Relaxed structures: CsRb3H4Se4

A uniaxial stress strained CsRb3H4Se4 along [100]. Positive strain is tensile. Indices refer to the conventional cell of the ordered crystal (P1). The atoms and the rest of the lattice relaxed, so that the only stress is the imposed one.

CsRb3H4Se4 (P1), relaxed in r2SCAN:
12
Lattice="-7.2516 0.0172 0.0088 -0.9845 0.0258 -7.1858 2.1252 -7.0742 -2.4588" pbc="T T T"
Rb -2.009 -5.316 -8.08
Se -5.609 -5.158 -8.123
H -6.303 -4.151 -7.309
H -3.885 -2.737 -5.942
Se -4.627 -1.783 -5.108
Cs -0.975 -1.692 -5.128
Se -1.515 -5.369 -4.509
Rb -5.161 -5.321 -4.499
H -2.212 -4.367 -3.693
H 0.218 -2.76 -2.367
Se -0.494 -1.805 -1.508
Rb -4.093 -1.728 -1.548

CsRb3H4Se4 (P1), relaxed in PBEsol:
12
Lattice="-7.1397 0.0094 -0.0293 -1.0069 0.051 -7.0707 2.0724 -6.9495 -2.3804" pbc="T T T"
Se -5.565 -5.048 -8.001
Rb -2.022 -5.21 -7.934
H -6.256 -4.03 -7.172
H -3.836 -2.706 -5.892
Se -4.595 -1.756 -5.043
Cs -0.998 -1.638 -5.035
Rb -5.109 -5.231 -4.432
Se -1.515 -5.245 -4.425
H -2.23 -4.257 -3.579
H 0.219 -2.738 -2.357
Se -0.497 -1.786 -1.472
Rb -4.042 -1.689 -1.54

CsRb3H4Se4 (P1), -1% uniaxial strain along [100], relaxed in r2SCAN (doubtful: two programs disagree under PBEsol):
12
Lattice="-7.1788 0.0273 -0.0031 -0.9863 0.0279 -7.1931 2.1101 -7.0896 -2.4567" pbc="T T T"
Rb -1.993 -5.324 -8.091
Se -5.559 -5.158 -8.142
H -6.246 -4.154 -7.318
H -3.846 -2.731 -5.965
Se -4.587 -1.784 -5.121
Cs -0.973 -1.688 -5.128
Se -1.5 -5.376 -4.516
Rb -5.108 -5.324 -4.514
H -2.193 -4.377 -3.691
H 0.219 -2.76 -2.37
Rb -4.055 -1.724 -1.555
Se -0.489 -1.807 -1.505

CsRb3H4Se4 (P1), -1% uniaxial strain along [100], relaxed in PBEsol (doubtful: two programs disagree under PBEsol):
12
Lattice="-7.0688 0.0151 -0.03 -0.9981 0.0563 -7.0786 2.057 -6.959 -2.3785" pbc="T T T"
Se -5.508 -5.043 -8.009
Rb -1.998 -5.213 -7.94
H -6.187 -4.023 -7.173
H -3.793 -2.707 -5.903
Se -4.551 -1.758 -5.051
Cs -0.99 -1.629 -5.037
Rb -5.055 -5.233 -4.435
Se -1.498 -5.245 -4.427
H -2.203 -4.256 -3.574
H 0.215 -2.744 -2.361
Se -0.49 -1.789 -1.471
Rb -4.002 -1.685 -1.542

CsRb3H4Se4 (P1), -2% uniaxial strain along [100], relaxed in r2SCAN:
12
Lattice="-7.1063 0.0337 0.0051 -0.9681 0.0376 -7.2024 2.0985 -7.0975 -2.4541" pbc="T T T"
Rb -1.957 -5.322 -8.092
Se -5.489 -5.147 -8.142
H -6.162 -4.138 -7.311
H -3.798 -2.732 -5.971
Se -4.534 -1.783 -5.126
Cs -0.956 -1.675 -5.131
Se -1.476 -5.374 -4.513
Rb -5.047 -5.322 -4.508
H -2.155 -4.367 -3.686
H 0.212 -2.769 -2.372
Rb -4.013 -1.719 -1.553
Se -0.481 -1.808 -1.504

CsRb3H4Se4 (P1), -2% uniaxial strain along [100], relaxed in PBEsol:
12
Lattice="-6.9975 0.0208 -0.0314 -0.9901 0.0606 -7.0862 2.0416 -6.9697 -2.3773" pbc="T T T"
Se -5.451 -5.039 -8.018
Rb -1.975 -5.218 -7.945
H -6.12 -4.017 -7.175
H -3.748 -2.709 -5.915
Se -4.507 -1.763 -5.061
Cs -0.982 -1.62 -5.038
Rb -5 -5.237 -4.44
Se -1.481 -5.246 -4.429
H -2.177 -4.256 -3.57
H 0.211 -2.751 -2.364
Se -0.484 -1.793 -1.469
Rb -3.963 -1.681 -1.545

CsRb3H4Se4 (P1), -3% uniaxial strain along [100], other dimensions held, relaxed in r2SCAN:
12
Lattice="-7.0338 0.0222 -0.0036 -0.9672 0.0226 -7.1839 2.0636 -7.0791 -2.4581" pbc="T T T"
Rb -1.953 -5.33 -8.079
Se -5.449 -5.152 -8.135
H -6.122 -4.146 -7.304
H -3.755 -2.744 -5.973
Se -4.503 -1.803 -5.129
Cs -0.96 -1.674 -5.119
Se -1.471 -5.366 -4.507
Rb -5.007 -5.326 -4.512
H -2.157 -4.365 -3.679
H 0.211 -2.77 -2.372
Rb -3.979 -1.72 -1.561
Se -0.482 -1.81 -1.503

CsRb3H4Se4 (P1), -3% uniaxial strain along [100], other dimensions held, relaxed in PBEsol:
12
Lattice="-6.9262 0.0195 -0.056 -1.0059 0.0449 -7.068 2.0113 -6.9598 -2.3779" pbc="T T T"
Se -5.42 -5.042 -8.028
Rb -1.978 -5.23 -7.932
H -6.069 -4.021 -7.168
H -3.704 -2.702 -5.953
Se -4.491 -1.786 -5.09
Cs -0.998 -1.619 -5.019
Rb -4.965 -5.239 -4.458
Se -1.481 -5.237 -4.423
H -2.196 -4.28 -3.543
H 0.205 -2.747 -2.361
Rb -3.935 -1.675 -1.573
Se -0.491 -1.794 -1.462
